La4Co3IrGe4 (I-42m)

This crystal was derived from LaCoGe (P4/nmm) by replacing 25% of the Co by Ir in an ordered pattern.

We optimised the atoms and lattice with plane-wave r2SCAN, keeping the symmetry. For comparison we relaxed it with the hybrid HSE06 and PBEsol.

Computing times, on virtual CPUs of a shared AMD EPYC server
Method | k-points | One run
r2SCAN | 6×6×6 | 3.1 min on 2 CPUs
PBEsol | 6×6×6 | 1.9 min on 2 CPUs
HSE06 | 6×6×6 | 2.4 min on 16 CPUs
PBEsol+DMFT (w2dynamics) | 6×6×6 | not given
One run is the wall time to compute the 12-atom cell from scratch, at fixed geometry with those k-points, plus any analysis of its bands, orbitals and charges, which differs between methods. DMFT's k-points and times are for primitive cells, which can have fewer atoms, and one run covers its bands and all the iterations of its loop.

r2SCAN tends to overstate a metal's moments. HSE06 tends to make a metal's bands too wide and its moments too large, so a GGA is often nearer to measurement. Bulk La4Co3IrGe4 was computed with parallel spins. At its relaxed geometry under PBEsol, the lower of two antiparallel starts ends within 15 meV per magnetic atom, so the true order is left open. That test may not hold for r2SCAN, which finds much larger moments.

Method | Formation energy (eV/atom) | Spin moment per atom (μB) | Volume per atom (Å³) | Bulk modulus (GPa)
r2SCAN | −0.661 | 0.19 | 21.24 | n/a
HSE06 | n/a | 0.46 | n/a | n/a
PBEsol | −0.681 | 0.09 | 20.23 | 69

It has no band gap in r2SCAN, and the states at the Fermi level are mainly La d and Co d. It has none in HSE06 either. The machine-learned potential PET-OMat-S disagrees on the bulk modulus, giving 48 GPa. Dynamical mean-field theory (PBEsol+DMFT in w2dynamics; U = 7.3 eV and J = 0.88 eV on Co d; no 4f states) describes the paramagnet at 600 K. Such results depend on U and J. The paramagnet is a metal whose quasiparticles are damped, so its mass enhancement is rough. It has a mass enhancement of 1.8 and no large unscreened d moment.

At 0 K, r2SCAN finds no imaginary vibration at the zone centre. Its r2SCAN energy of mixing from LaCoGe and LaIrGe in the P4/nmm structure is +6 meV/atom.

The crystal is tetragonal (I-42m). Its primitive cell in extended XYZ format, in Å:
12
Lattice="-4.2515 4.2515 0 -4.2515 -4.2515 0 4.2515 0 7.0514" pbc="T T T"
Ir 0 0 0
Co -4.252 0 0
Co -2.126 -2.126 0
Co -2.126 2.126 0
Ge 2.049 0 5.792
Ge -2.049 0 5.792
Ge -4.252 -2.049 1.259
Ge -4.252 2.049 1.259
La -6.377 0 2.153
La -2.126 0 2.153
La 0 2.126 4.899
La 0 -2.126 4.899